Relaxed structures: Sr3Ni4Ge4

One point defect at a time was put into Sr3Ni4Ge4: Ge-on-Ni antisite; Sr vacancy. The perfect cell has 33 atoms. Its lattice was held, and the atoms relaxed.

Sr3Ni4Ge4 (I-43m), relaxed in r2SCAN:
{"group": "I-43m", "cell": {"a": 7.489}, "sites": [["Ge", "8c", 0.1874, 0.1874, 0.8126], ["Ni", "8c", 0.1305, 0.1305, 0.1305], ["Sr", "6b", 0, 0, 0.5]]}

Sr3Ni4Ge4 (I-43m), relaxed in PBEsol:
{"group": "I-43m", "cell": {"a": 7.427}, "sites": [["Ge", "8c", 0.1887, 0.1887, 0.8113], ["Ni", "8c", 0.1292, 0.1292, 0.1292], ["Sr", "6b", 0, 0, 0.5]]}

Sr3Ni4Ge4 (I-43m), relaxed in r2SCAN+rVV10:
{"group": "I-43m", "cell": {"a": 7.457}, "sites": [["Ge", "8c", 0.188, 0.188, 0.812], ["Ni", "8c", 0.13, 0.13, 0.13], ["Sr", "6b", 0, 0, 0.5]]}

A neutral Ge-on-Ni antisite in Sr3Ni4Ge4 (I-43m), 33-atom cell, relaxed in r2SCAN:
33
Lattice="-7.4893 0 0 0 -7.4893 0 3.7446 -3.7446 11.2339" pbc="T T T"
Sr -3.706 -3.784 0.015
Ge -0.941 -6.548 0.884
Ni -6.484 -1.005 0.976
Ge -5.939 -6.119 1.375
Ge -1.37 -1.55 1.375
Ge -5.148 -2.342 2.329
Ge -2.483 -5.007 2.536
Ni -4.842 -4.68 2.81
Ni -2.81 -2.647 2.81
Sr -0.094 -7.395 3.728
Sr -3.848 -7.463 3.778
Sr -0.026 -3.642 3.778
Ni -4.724 -2.765 4.735
Ni -2.765 -4.724 4.848
Ge -5.188 -5.117 5.176
Ge -2.373 -2.301 5.176
Ge 1.389 -8.878 6.031
Ge -1.406 -6.083 6.152
Ni -0.96 -8.456 6.518
Ni 0.967 -6.529 6.518
Sr -3.748 -7.522 7.482
Sr -3.693 -3.796 7.49
Sr 0.033 -3.741 7.482
Ni 0.948 -8.438 8.426
Ni -0.954 -6.535 8.492
Ge -1.383 -8.899 8.881
Ge 1.41 -6.106 8.881
Ge 2.354 -9.844 9.664
Ge -2.329 -5.161 9.83
Ni -2.707 -10.278 10.212
Ni 2.789 -4.782 10.212
Sr -3.656 -7.517 11.188
Sr 0.028 -3.834 11.188

A neutral Ge-on-Ni antisite in Sr3Ni4Ge4 (I-43m), 33-atom cell, relaxed in PBEsol:
33
Lattice="-7.4272 0 0 0 -7.4272 0 3.7136 -3.7136 11.1408" pbc="T T T"
Sr -3.688 -3.739 0.011
Ge -0.922 -6.506 0.87
Ni -6.446 -0.981 0.964
Ge -5.867 -6.054 1.378
Ge -1.373 -1.561 1.378
Ge -5.119 -2.308 2.307
Ge -2.431 -4.997 2.477
Ni -4.772 -4.626 2.802
Ni -2.802 -2.655 2.802
Sr -0.089 -7.339 3.698
Sr -3.809 -7.403 3.75
Sr -0.024 -3.619 3.75
Ni -4.68 -2.747 4.694
Ni -2.758 -4.669 4.778
Ge -5.151 -5.082 5.144
Ge -2.345 -2.276 5.144
Ge 1.383 -8.81 5.978
Ge -1.406 -6.021 6.087
Ni -0.95 -8.379 6.468
Ni 0.952 -6.477 6.468
Sr -3.717 -7.46 7.419
Sr -3.653 -3.774 7.427
Sr 0.033 -3.71 7.419
Ni 0.932 -8.36 8.353
Ni -0.945 -6.482 8.41
Ge -1.384 -8.835 8.815
Ge 1.408 -6.044 8.815
Ge 2.327 -9.755 9.56
Ge -2.301 -5.126 9.746
Ni -2.705 -10.199 10.146
Ni 2.772 -4.722 10.146
Sr -3.633 -7.457 11.092
Sr 0.03 -3.794 11.092

A neutral Ge-on-Ni antisite in Sr3Ni4Ge4 (I-43m), 33-atom cell, relaxed in r2SCAN+rVV10:
33
Lattice="-7.4569 0 0 0 -7.4569 0 3.7285 -3.7285 11.1854" pbc="T T T"
Sr -3.696 -3.761 0.013
Ge -0.93 -6.527 0.875
Ni -6.463 -0.994 0.971
Ge -5.908 -6.086 1.376
Ge -1.371 -1.549 1.376
Ge -5.131 -2.326 2.318
Ge -2.458 -4.999 2.508
Ni -4.809 -4.654 2.803
Ni -2.803 -2.648 2.803
Sr -0.09 -7.367 3.713
Sr -3.826 -7.433 3.762
Sr -0.024 -3.631 3.762
Ni -4.702 -2.755 4.715
Ni -2.758 -4.699 4.813
Ge -5.167 -5.099 5.159
Ge -2.358 -2.29 5.159
Ge 1.386 -8.843 6.004
Ge -1.405 -6.052 6.118
Ni -0.955 -8.417 6.492
Ni 0.96 -6.502 6.492
Sr -3.732 -7.489 7.45
Sr -3.674 -3.783 7.457
Sr 0.032 -3.725 7.45
Ni 0.94 -8.397 8.39
Ni -0.95 -6.507 8.45
Ge -1.383 -8.865 8.846
Ge 1.408 -6.074 8.846
Ge 2.34 -9.797 9.616
Ge -2.315 -5.142 9.786
Ni -2.704 -10.236 10.175
Ni 2.779 -4.753 10.175
Sr -3.646 -7.485 11.14
Sr 0.028 -3.811 11.14

A neutral Sr vacancy in Sr3Ni4Ge4 (I-43m), 33-atom cell, relaxed in r2SCAN:
{"group": "I-42m", "cell": {"a": 7.489, "c": 22.468}, "sites": [["Ge", "8i", 0.1782, 0.1782, 0.0967], ["Ge", "8i", 0.1866, 0.1866, 0.4375], ["Ge", "8i", 0.1891, 0.1891, 0.771], ["Ni", "8i", 0.1266, 0.1266, 0.2091], ["Ni", "8i", 0.128, 0.128, 0.5443], ["Ni", "8i", 0.1294, 0.1294, 0.8783], ["Sr", "4c", 0, 0.5, 0], ["Sr", "4e", 0, 0, 0.3323], ["Sr", "8h", 0, 0.5, 0.1648]]}

A neutral Sr vacancy in Sr3Ni4Ge4 (I-43m), 33-atom cell, relaxed in PBEsol:
{"group": "I-42m", "cell": {"a": 7.427, "c": 22.282}, "sites": [["Ge", "8i", 0.1787, 0.1787, 0.096], ["Ge", "8i", 0.1881, 0.1881, 0.4372], ["Ge", "8i", 0.1903, 0.1903, 0.7704], ["Ni", "8i", 0.1263, 0.8737, 0.7917], ["Ni", "8i", 0.1274, 0.1274, 0.5437], ["Ni", "8i", 0.1291, 0.1291, 0.8774], ["Sr", "4c", 0, 0.5, 0], ["Sr", "4e", 0, 0, 0.3324], ["Sr", "8h", 0, 0.5, 0.1647]]}

A neutral Sr vacancy in Sr3Ni4Ge4 (I-43m), 33-atom cell, relaxed in r2SCAN+rVV10:
{"group": "I-42m", "cell": {"a": 7.457, "c": 22.371}, "sites": [["Ge", "8i", 0.1784, 0.1784, 0.0961], ["Ge", "8i", 0.1873, 0.1873, 0.4374], ["Ge", "8i", 0.1897, 0.1897, 0.7707], ["Ni", "8i", 0.1264, 0.1264, 0.2088], ["Ni", "8i", 0.1277, 0.1277, 0.5441], ["Ni", "8i", 0.1291, 0.1291, 0.8782], ["Sr", "4c", 0, 0.5, 0], ["Sr", "4e", 0, 0, 0.3323], ["Sr", "8h", 0, 0.5, 0.1647]]}
